Relaxed structures: Pb3SeTe2

The Se and Te atoms of Pb3SeTe2 were arranged in different patterns on the sites that they share. All patterns used one cell of 12 atoms with 6 of these sites, and the atoms and the lattice relaxed.

Pb3SeTe2 (C2/m), Immm order, relaxed in PBEsol (VASP):
{"group": "C2/m", "cell": {"a": 7.762, "b": 13.427, "c": 4.471, "beta": 125.13}, "sites": [["Pb", "2d", 0, 0.5, 0.5], ["Pb", "4h", 0, 0.1558, 0.5], ["Se", "2a", 0, 0, 0], ["Te", "4g", 0, 0.3289, 0]]}

Pb3SeTe2 (C2/c), relaxed in PBEsol (VASP):
{"group": "C2/c", "cell": {"a": 7.746, "b": 13.451, "c": 7.757, "beta": 109.53}, "sites": [["Pb", "4c", 0.25, 0.25, 0], ["Pb", "8f", 0.2323, 0.0785, 0.4972], ["Se", "4e", 0, 0.0882, 0.75], ["Te", "4e", 0, 0.2571, 0.25], ["Te", "4e", 0, 0.4183, 0.75]]}

Pb3SeTe2 (C2/m), C2/m order, relaxed in PBEsol (VASP):
{"group": "C2/m", "cell": {"a": 7.752, "b": 13.431, "c": 7.756, "beta": 109.52}, "sites": [["Pb", "4i", 0.2339, 0.5, 0.2355], ["Pb", "8j", 0.2478, 0.3279, 0.7597], ["Se", "4g", 0, 0.3317, 0], ["Te", "2a", 0, 0, 0], ["Te", "2d", 0, 0.5, 0.5], ["Te", "4h", 0, 0.161, 0.5]]}
